Relaxed structures: ZrIr3Ge4

In ZrIr3Ge4, a fraction x of the Zr atoms was replaced by Hf. Every composition used one cell of 16 atoms with 2 of these sites, and the atoms and the lattice relaxed.

HfZrIr6Ge8 (Cm), relaxed in PBEsol (Quantum ESPRESSO):
{"group": "Cm", "cell": {"a": 11.263, "b": 7.66, "c": 8.253, "beta": 132.56}, "sites": [["Ge", "2a", 0.1176, 0, 0.8904], ["Ge", "2a", 0.1181, 0.5, 0.8917], ["Ge", "2a", 0.2086, 0, 0.6066], ["Ge", "2a", 0.2115, 0.5, 0.6087], ["Ge", "4b", 0.3106, 0.2493, 0.4205], ["Ge", "4b", 0.3617, 0.2491, 0.0854], ["Hf", "2a", 0.0767, 0.5, 0.1716], ["Ir", "2a", 0.4012, 0.5, 0.3031], ["Ir", "2a", 0.4038, 0, 0.3046], ["Ir", "4b", 0.1023, 0.2503, 0.6899], ["Ir", "4b", 0.4193, 0.2463, 0.8315], ["Zr", "2a", 0.0745, 0, 0.1685]]}

HfIr3Ge4 (Pm), relaxed in r2SCAN (VASP):
{"group": "Pm", "cell": {"a": 5.675, "b": 3.791, "c": 6.185, "beta": 90.38}, "sites": [["Ge", "1a", 0.3403, 0, 0.1047], ["Ge", "1a", 0.8084, 0, 0.3966], ["Ge", "1b", 0.203, 0.5, 0.575], ["Ge", "1b", 0.6406, 0.5, 0.9215], ["Hf", "1a", 0.985, 0, 0.8257], ["Ir", "1a", 0.5064, 0, 0.7026], ["Ir", "1b", 0.004, 0.5, 0.1659], ["Ir", "1b", 0.5124, 0.5, 0.308]]}

HfIr3Ge4 (Pm), relaxed in PBEsol (Quantum ESPRESSO):
{"group": "Pm", "cell": {"a": 5.621, "b": 3.821, "c": 6.086, "beta": 90.51}, "sites": [["Ge", "1a", 0.3439, 0, 0.109], ["Ge", "1a", 0.8134, 0, 0.3934], ["Ge", "1b", 0.1993, 0.5, 0.5785], ["Ge", "1b", 0.6377, 0.5, 0.9159], ["Hf", "1a", 0.9816, 0, 0.8299], ["Ir", "1a", 0.5024, 0, 0.6968], ["Ir", "1b", 0.0069, 0.5, 0.1656], ["Ir", "1b", 0.5148, 0.5, 0.311]]}
